Cs2TlNiF6 (Fm-3m)

This crystal was modelled from Cs2TlFeF6 (Fm-3m) by replacing Fe by Ni.

How was it computed?
The geometry is from PBE (VASP, 520 eV cutoff) under symmetry constraints. Single-point runs followed with r2SCAN (VASP). Values from the machine-learned potential PET-OMat-S follow a separate relaxation.

Computing times, on virtual CPUs of a shared server
Method | k-points | One run
PBE (VASP) | 6×6×6 | 2.3 min on 2 CPUs
r2SCAN (VASP) | 6×6×6 | 6.9 min on 8 CPUs
HSE06 (VASP) | 3×3×3 | 22 min on 8 CPUs
PET-OMat-S | n/a | under 1 s on 1 CPU
One run is the wall time to compute the 10-atom cell from scratch, at fixed geometry with those k-points, plus any analysis of its bands, orbitals and charges, which differs between methods.

A machine-learned potential finds that this structure, once disturbed, distorts and gains at least 16 meV per atom. The density of states is a broadened average over interpolated bands, and can be 20% or more from the value at the Fermi level itself. The spins were started parallel, and another order may lie lower.

Where are the atoms?
data_Cs2TlNiF6
_symmetry_space_group_name_H-M 'Fm-3m'
_symmetry_Int_Tables_number 225
_cell_length_a 9.118
_cell_length_b 9.118
_cell_length_c 9.118
_cell_angle_alpha 90
_cell_angle_beta 90
_cell_angle_gamma 90
loop_
_atom_site_label
_atom_site_fract_x
_atom_site_fract_y
_atom_site_fract_z
F1 0 0 0.2131
Ni1 0 0 0
Cs1 0.25 0.25 0.25
Tl1 0 0 0.5

What does the calculation predict?
Formation energy (eV/atom): PBE gives −2.196
Spin moment per atom (μB): PBE gives 0.10, r2SCAN gives 0.10
Volume per atom (Å³): PBE gives 18.95, PET-OMat-S gives 18.30
Bulk modulus (GPa): PET-OMat-S gives 48
Density of states at E_F (states/eV per atom): PBE gives 0.28, r2SCAN gives 0.22

It has no band gap in PBE, and the states at the Fermi level are mainly Ni d and F p.

What is known of its stability?
At 0 K, PET-OMat-S finds it unstable, with imaginary vibration in a supercell of 80 atoms (down to 152i cm⁻¹).